Relaxed structures: RuCo4Al5

Films of RuCo4Al5 were cut with (110) or (101) faces. Each has the bulk's composition, and bare surfaces. Indices refer to the conventional cell of the ordered crystal (P4/mmm). On the cubic axes of the simpler crystal in which Co and Ru aren't told apart, (110) is of the type {110} and (101) is of the type {510}. The in-plane lattice was held at the bulk's, and all atoms relaxed.

The (110) surface of RuCo4Al5 (P4/mmm), 8.1 Å film, relaxed in r2SCAN:
40
Lattice="14.2785 0 0 0 4.0495 0 0 0 19.0694" pbc="T T F"
Al 1.539 0 6.431
Al 12.74 0 6.431
Ru 0 2.025 6.382
Al 4.356 0 6.479
Al 7.139 0 6.468
Al 9.923 0 6.479
Co 2.966 2.025 6.596
Co 5.746 2.025 6.631
Co 8.533 2.025 6.631
Co 11.312 2.025 6.596
Ru 0 0 8.496
Co 2.929 0 8.541
Co 11.349 0 8.541
Al 1.477 2.025 8.491
Al 4.322 2.025 8.54
Al 7.139 2.025 8.542
Al 9.957 2.025 8.54
Al 12.801 2.025 8.491
Co 5.737 0 8.553
Co 8.542 0 8.553
Al 4.322 0 10.529
Al 7.139 0 10.528
Al 9.957 0 10.529
Co 2.929 2.025 10.528
Co 5.737 2.025 10.516
Co 8.542 2.025 10.516
Co 11.349 2.025 10.528
Al 1.477 0 10.579
Al 12.801 0 10.579
Ru 0 2.025 10.573
Co 5.746 0 12.439
Co 8.533 0 12.439
Co 2.966 0 12.474
Co 11.312 0 12.474
Al 1.539 2.025 12.638
Al 4.356 2.025 12.591
Al 7.139 2.025 12.602
Al 9.923 2.025 12.591
Al 12.74 2.025 12.638
Ru 0 0 12.687

The (110) surface of RuCo4Al5 (P4/mmm), 8.1 Å film, relaxed in PBEsol:
40
Lattice="14.2704 0 0 0 4.0455 0 0 0 19.0694" pbc="T T F"
Al 1.551 0 6.413
Al 4.355 0 6.449
Al 7.135 0 6.446
Al 9.916 0 6.449
Al 12.72 0 6.413
Ru 0 2.023 6.443
Co 2.966 2.023 6.607
Co 5.742 2.023 6.636
Co 8.529 2.023 6.636
Co 11.304 2.023 6.607
Ru 0 0 8.495
Co 2.935 0 8.532
Co 5.735 0 8.54
Co 8.536 0 8.54
Co 11.335 0 8.532
Al 1.501 2.023 8.514
Al 12.769 2.023 8.514
Al 4.327 2.023 8.551
Al 7.135 2.023 8.553
Al 9.944 2.023 8.551
Al 4.327 0 10.518
Al 7.135 0 10.517
Al 9.944 0 10.518
Co 2.935 2.023 10.537
Co 5.735 2.023 10.529
Co 8.536 2.023 10.529
Co 11.335 2.023 10.537
Al 1.501 0 10.555
Al 12.769 0 10.555
Ru 0 2.023 10.574
Co 5.742 0 12.434
Co 8.529 0 12.434
Co 2.966 0 12.462
Co 11.304 0 12.462
Ru 0 0 12.626
Al 4.355 2.023 12.621
Al 7.135 2.023 12.624
Al 9.916 2.023 12.621
Al 1.551 2.023 12.656
Al 12.72 2.023 12.656

The (101) surface of RuCo4Al5 (P4/mmm), 11.2 Å film, spin-polarized, relaxed in r2SCAN (doubtful):
40
Lattice="14.5627 0 0 0 2.8634 0 0 0 23.6726" pbc="T T F"
Al 1.073 1.432 6.545
Co 8.662 0 6.564
Co 11.127 0 6.95
Al 3.987 1.432 7.202
Ru 13.854 0 7.445
Al 6.869 1.432 7.622
Co 2.32 0 8.08
Al 9.521 1.432 8.327
Co 5.135 0 8.698
Al 12.194 1.432 8.755
Al 0.577 1.432 9.221
Co 7.834 0 9.39
Al 3.402 1.432 9.836
Co 10.553 0 9.968
Ru 13.435 0 10.387
Al 6.176 1.432 10.432
Co 1.748 0 10.901
Al 8.925 1.432 11.076
Co 4.511 0 11.512
Al 11.699 1.432 11.594
Al 0.048 1.432 12.078
Co 7.236 0 12.16
Al 2.822 1.432 12.597
Co 9.999 0 12.771
Al 5.571 1.432 13.24
Ru 12.875 0 13.286
Co 1.194 0 13.704
Al 8.345 1.432 13.836
Co 3.913 0 14.283
Al 11.17 1.432 14.452
Al 14.115 1.432 14.918
Co 6.612 0 14.975
Al 2.226 1.432 15.346
Co 9.427 0 15.593
Al 4.878 1.432 16.051
Ru 12.456 0 16.228
Al 7.76 1.432 16.47
Co 0.62 0 16.723
Co 3.085 0 17.109
Al 10.674 1.432 17.128

The (101) surface of RuCo4Al5 (P4/mmm), 11.2 Å film, spin-polarized, relaxed in PBEsol:
40
Lattice="14.5543 0 0 0 2.8606 0 0 0 23.6726" pbc="T T F"
Co 8.679 0 6.626
Al 1.069 1.43 6.568
Co 11.108 0 7.102
Al 3.999 1.43 7.195
Ru 13.83 0 7.461
Al 6.881 1.43 7.575
Co 2.34 0 8.091
Al 9.514 1.43 8.327
Co 5.147 0 8.696
Al 12.176 1.43 8.762
Al 0.578 1.43 9.218
Co 7.819 0 9.388
Al 3.408 1.43 9.84
Co 10.539 0 9.985
Ru 13.426 0 10.39
Al 6.17 1.43 10.439
Co 1.745 0 10.902
Al 8.909 1.43 11.079
Co 4.509 0 11.514
Al 11.69 1.43 11.597
Al 0.05 1.43 12.075
Co 7.231 0 12.159
Al 2.831 1.43 12.594
Co 9.995 0 12.771
Al 5.57 1.43 13.234
Ru 12.868 0 13.283
Co 1.201 0 13.688
Al 8.332 1.43 13.832
Co 3.921 0 14.285
Al 11.162 1.43 14.454
Al 14.118 1.43 14.91
Co 6.593 0 14.976
Al 2.227 1.43 15.345
Co 9.401 0 15.582
Al 4.859 1.43 16.097
Ru 12.464 0 16.211
Al 7.741 1.43 16.478
Co 0.633 0 16.571
Co 3.061 0 17.046
Al 10.671 1.43 17.105
